Crystal record: NaBaAgVSe4 (I-4)

NaBaAgVSe4 was modelled from NaBaAgSnSe4 (I-4) by replacing Sn by V.

We optimised the atoms and lattice with plane-wave r2SCAN in our DFT code, keeping the symmetry. For comparison we relaxed it with PBEsol (our DFT code), the machine-learned potential SevenNet-0 and r2SCAN+rVV10 (our DFT code).

Computing times, on virtual CPUs of a shared AMD EPYC server
Method | k-points | One run
r2SCAN (our DFT code) | 7×7×7 | 2.6 min on 2 CPUs
PBEsol (our DFT code) | 7×7×7 | 2.6 min on 1 CPU
TM (VASP) | 7×7×7 | not given
r2SCAN+rVV10 (our DFT code) | 7×7×7 | 96 s on 2 CPUs
HSE06 (our DFT code) | 7×7×7 | 2.1 min on 16 CPUs
HISS (our DFT code) | 7×7×7 | 1.7 min on 16 CPUs
SevenNet-0 | n/a | under 1 s on 1 CPU
One run is the wall time to compute the 8-atom cell from scratch, at fixed geometry with those k-points, plus any analysis of its bands, orbitals and charges, which differs between methods.

r2SCAN tends to overstate a metal's moments. The density of states is a broadened average over interpolated bands, and can be 20% or more from the value at the Fermi level itself. Bulk NaBaAgVSe4 was computed with parallel spins. At its relaxed geometry under PBEsol, the lower of two antiparallel starts ends about 25 meV per magnetic atom higher, and no other order was tried. That test may not hold for r2SCAN, which finds much larger moments.

The crystal is tetragonal (I-4). Its primitive cell in POSCAR format:
NaBaAgVSe4
1.0
-3.6544 3.6544 4.117
3.6544 -3.6544 4.117
3.6544 3.6544 -4.117
Na Se Ag V Ba
1 4 1 1 1
Direct
0 0 0
0.7089 0.2289 0.1212
0.4123 0.2911 0.52
0.1077 0.5877 0.8788
0.7711 0.8923 0.48
0.5 0.5 0
0.75 0.25 0.5
0.25 0.75 0.5

Property | r2SCAN | PBEsol | SevenNet-0 | r2SCAN+rVV10
Formation energy (eV/atom) | −1.164 | −0.922 | −1.026 | −1.145
Spin moment per atom (μB) | 0.13 | 0.12 | n/a | 0.13
Volume per atom (Å³) | 27.49 | 26.38 | 28.67 | 26.88
Bulk modulus (GPa) | n/a | n/a | 30 | n/a
Density of states at E_F (states/eV per atom) | 0.44 | 0.44 | n/a | 0.43
Highest phonon at Γ (cm⁻¹) | 321 | 324 | 269 | n/a

It has no band gap in r2SCAN.

At 0 K, r2SCAN finds no imaginary vibration at the zone centre.